Relaxed structures: CuCd2GaTe4

In CuCd2GaTe4, every Cu atom was replaced by Li or Au. Each began in the structure of CuCd2GaTe4, and the atoms and the lattice relaxed within its symmetry.

CuCd2GaTe4 (I-42m), relaxed in optB88-vdW (VASP):
{"group": "I-42m", "cell": {"a": 6.307, "c": 12.816}, "sites": [["Cd", "4d", 0, 0.5, 0.25], ["Cu", "2a", 0, 0, 0], ["Ga", "2b", 0, 0, 0.5], ["Te", "8i", 0.2453, 0.2453, 0.8872]]}

CuCd2GaTe4 (I-42m), relaxed in SCAN+rVV10 (VASP):
{"group": "I-42m", "cell": {"a": 6.204, "c": 12.645}, "sites": [["Cd", "4d", 0, 0.5, 0.25], ["Cu", "2a", 0, 0, 0], ["Ga", "2b", 0, 0, 0.5], ["Te", "8i", 0.2445, 0.2445, 0.8876]]}

CuCd2GaTe4 (I-42m), relaxed in B3LYP (our DFT code):
{"group": "I-42m", "cell": {"a": 6.409, "c": 12.888}, "sites": [["Cd", "4d", 0, 0.5, 0.25], ["Cu", "2a", 0, 0, 0], ["Ga", "2b", 0, 0, 0.5], ["Te", "8i", 0.2498, 0.2498, 0.8864]]}

LiCd2GaTe4 (I-42m), relaxed in optB88-vdW (VASP):
{"group": "I-42m", "cell": {"a": 6.488, "c": 12.573}, "sites": [["Cd", "4d", 0, 0.5, 0.25], ["Ga", "2b", 0, 0, 0.5], ["Li", "2a", 0, 0, 0], ["Te", "8i", 0.2437, 0.2437, 0.3844]]}

LiCd2GaTe4 (I-42m), relaxed in SCAN+rVV10 (VASP):
{"group": "I-42m", "cell": {"a": 6.433, "c": 12.38}, "sites": [["Cd", "4d", 0, 0.5, 0.25], ["Ga", "2b", 0, 0, 0.5], ["Li", "2a", 0, 0, 0], ["Te", "8i", 0.2416, 0.2416, 0.3835]]}

AuCd2GaTe4 (I-42m), relaxed in PBEsol (our DFT code):
{"group": "I-42m", "cell": {"a": 6.338, "c": 12.64}, "sites": [["Au", "2a", 0, 0, 0], ["Cd", "4d", 0, 0.5, 0.25], ["Ga", "2b", 0, 0, 0.5], ["Te", "8i", 0.2449, 0.2449, 0.383]]}

AuCd2GaTe4 (I-42m), relaxed in r2SCAN (our DFT code):
{"group": "I-42m", "cell": {"a": 6.399, "c": 12.719}, "sites": [["Au", "2a", 0, 0, 0], ["Cd", "4d", 0, 0.5, 0.25], ["Ga", "2b", 0, 0, 0.5], ["Te", "8i", 0.2428, 0.2428, 0.3833]]}

AuCd2GaTe4 (I-42m), relaxed in optB88-vdW (VASP):
{"group": "I-42m", "cell": {"a": 6.455, "c": 12.813}, "sites": [["Au", "2a", 0, 0, 0], ["Cd", "4d", 0, 0.5, 0.25], ["Ga", "2b", 0, 0, 0.5], ["Te", "8i", 0.2438, 0.2438, 0.3829]]}

AuCd2GaTe4 (I-42m), relaxed in SCAN+rVV10 (VASP):
{"group": "I-42m", "cell": {"a": 6.305, "c": 12.691}, "sites": [["Au", "2a", 0, 0, 0], ["Cd", "4d", 0, 0.5, 0.25], ["Ga", "2b", 0, 0, 0.5], ["Te", "8i", 0.2469, 0.2469, 0.3842]]}

AuCd2GaTe4 (I-42m), relaxed in B3LYP (our DFT code):
{"group": "I-42m", "cell": {"a": 6.535, "c": 12.928}, "sites": [["Au", "2a", 0, 0, 0], ["Cd", "4d", 0, 0.5, 0.25], ["Ga", "2b", 0, 0, 0.5], ["Te", "8i", 0.2411, 0.2411, 0.3827]]}
